Relaxed structures: Nb2Pt9Au

In Nb2Pt9Au, one Nb atom in 8 was replaced by Ti or Ta. All runs used one cell of 48 atoms, in which the atoms and the lattice relaxed.

Ti substituting for Nb in Nb2Pt9Au (P4/mmm), 1 in 8, relaxed in r2SCAN:
{"group": "I4mm", "cell": {"a": 7.955, "c": 23.785}, "sites": [["Au", "2a", 0, 0, 0.5], ["Au", "2a", 0, 0, 0.9997], ["Au", "4b", 0, 0.5, 0.4998], ["Nb", "2a", 0, 0, 0.1631], ["Nb", "2a", 0, 0, 0.3369], ["Nb", "2a", 0, 0, 0.6635], ["Nb", "4b", 0, 0.5, 0.1638], ["Nb", "4b", 0, 0.5, 0.3369], ["Pt", "8c", 0.2496, 0.2496, 0.9998], ["Pt", "8c", 0.2498, 0.2498, 0.3313], ["Pt", "8c", 0.25, 0.25, 0.6689], ["Pt", "8d", 0, 0.2487, 0.9117], ["Pt", "8d", 0, 0.2495, 0.7502], ["Pt", "8d", 0, 0.25, 0.25], ["Pt", "8d", 0, 0.2501, 0.5877], ["Pt", "8d", 0, 0.2502, 0.0876], ["Pt", "8d", 0, 0.2504, 0.4125], ["Ti", "2a", 0, 0, 0.8377]]}

Ti substituting for Nb in Nb2Pt9Au (P4/mmm), 1 in 8, relaxed in PBEsol:
{"group": "I4mm", "cell": {"a": 7.903, "c": 23.66}, "sites": [["Au", "2a", 0, 0, 0.4999], ["Au", "2a", 0, 0, 0.9998], ["Au", "4b", 0, 0.5, 0.4998], ["Nb", "2a", 0, 0, 0.1634], ["Nb", "2a", 0, 0, 0.3367], ["Nb", "2a", 0, 0, 0.6637], ["Nb", "4b", 0, 0.5, 0.164], ["Nb", "4b", 0, 0.5, 0.3366], ["Pt", "8c", 0.2496, 0.2496, 0.9998], ["Pt", "8c", 0.2499, 0.2499, 0.3315], ["Pt", "8c", 0.25, 0.25, 0.6686], ["Pt", "8d", 0, 0.2487, 0.9121], ["Pt", "8d", 0, 0.2495, 0.7502], ["Pt", "8d", 0, 0.25, 0.25], ["Pt", "8d", 0, 0.2501, 0.5873], ["Pt", "8d", 0, 0.2502, 0.0872], ["Pt", "8d", 0, 0.2504, 0.4128], ["Ti", "2a", 0, 0, 0.8374]]}

Ta substituting for Nb in Nb2Pt9Au (P4/mmm), 1 in 8, relaxed in r2SCAN:
{"group": "I4mm", "cell": {"a": 7.967, "c": 23.79}, "sites": [["Au", "2a", 0, 0, 0.0001], ["Au", "2a", 0, 0, 0.5], ["Au", "4b", 0, 0.5, 0], ["Nb", "2a", 0, 0, 0.1631], ["Nb", "2a", 0, 0, 0.337], ["Nb", "2a", 0, 0, 0.6628], ["Nb", "4b", 0, 0.5, 0.163], ["Nb", "4b", 0, 0.5, 0.337], ["Pt", "8c", 0.2499, 0.2499, 0.6689], ["Pt", "8c", 0.2499, 0.2499, 0.9999], ["Pt", "8c", 0.25, 0.25, 0.8312], ["Pt", "8d", 0, 0.2495, 0.7502], ["Pt", "8d", 0, 0.2496, 0.9122], ["Pt", "8d", 0, 0.25, 0.0877], ["Pt", "8d", 0, 0.2501, 0.5876], ["Pt", "8d", 0, 0.2501, 0.25], ["Pt", "8d", 0, 0.2502, 0.4124], ["Ta", "2a", 0, 0, 0.8366]]}

Ta substituting for Nb in Nb2Pt9Au (P4/mmm), 1 in 8, relaxed in PBEsol:
{"group": "I4mm", "cell": {"a": 7.916, "c": 23.664}, "sites": [["Au", "2a", 0, 0, 0.0001], ["Au", "2a", 0, 0, 0.5], ["Au", "4b", 0, 0.5, 0.0001], ["Nb", "2a", 0, 0, 0.1633], ["Nb", "2a", 0, 0, 0.3367], ["Nb", "2a", 0, 0, 0.6631], ["Nb", "4b", 0, 0.5, 0.1633], ["Nb", "4b", 0, 0.5, 0.3367], ["Pt", "8c", 0.2499, 0.2499, 0.6686], ["Pt", "8c", 0.2499, 0.2499, 0.3315], ["Pt", "8c", 0.25, 0.25, 0.9999], ["Pt", "8d", 0, 0.2497, 0.7501], ["Pt", "8d", 0, 0.2498, 0.9127], ["Pt", "8d", 0, 0.25, 0.0873], ["Pt", "8d", 0, 0.2501, 0.5873], ["Pt", "8d", 0, 0.2501, 0.25], ["Pt", "8d", 0, 0.2502, 0.4127], ["Ta", "2a", 0, 0, 0.8364]]}
